Computed properties of Ca2SeSO2 (R3m)

Ca2SeSO2 was derived from MgSO (R3m; itself made from MgO2 by substitution) by making a 1 + 1 superlattice of S and Se (0001) planes (on the ordered crystal's own axes), then replacing Mg by Ca.

How was it computed?
Structure relaxed by PBEsol in the program VASP. Also run on that structure: r2SCAN (VASP). Relaxed separately: the machine-learned potential SevenNet-l3i5.

Computing times, on virtual CPUs of a shared server
Method | k-points | One run
PBEsol (VASP) | 7×7×7 | 97 s on 1 CPU
r2SCAN (VASP) | 7×7×7 | 5.2 min on 1 CPU
SevenNet-l3i5 | n/a | under 1 s on 1 CPU
One run is the wall time to compute the 6-atom cell from scratch, at fixed geometry with those k-points, plus any analysis of its bands, orbitals and charges, which differs between methods.

A machine-learned potential finds that this structure, once disturbed, distorts and gains at least 32 meV per atom. The formation energy's elemental references include the S8 molecule.

Where are the atoms?
{"space_group": "R3m (No. 160, hexagonal axes)", "abc_angstrom": [3.979, 3.979, 24.371], "angles": [90, 90, 120], "sites": [["O", "3a", 0, 0, 0.202], ["O", "3a", 0, 0, 0.7064], ["Ca", "3a", 0, 0, 0.5153], ["Ca", "3a", 0, 0, 0.021], ["Se", "3a", 0, 0, 0.2786], ["S", "3a", 0, 0, 0.7767]]}

What does the calculation predict?
Property | Method and value
Band gap (eV) | PBEsol gives 0.00, r2SCAN gives 0.33
Formation energy (eV/atom) | PBEsol gives −1.731, SevenNet-l3i5 gives −1.605
Volume per atom (Å³) | PBEsol gives 18.56, SevenNet-l3i5 gives 20.37
Harmonic-mean electron mass (m_e) | r2SCAN gives 0.617
Harmonic-mean hole mass (m_e) | r2SCAN gives 0.75

It has no band gap in PBEsol.

What is known of its stability?
At 0 K, SevenNet-l3i5 finds it unstable, with imaginary vibration at the zone centre (down to 51i cm⁻¹).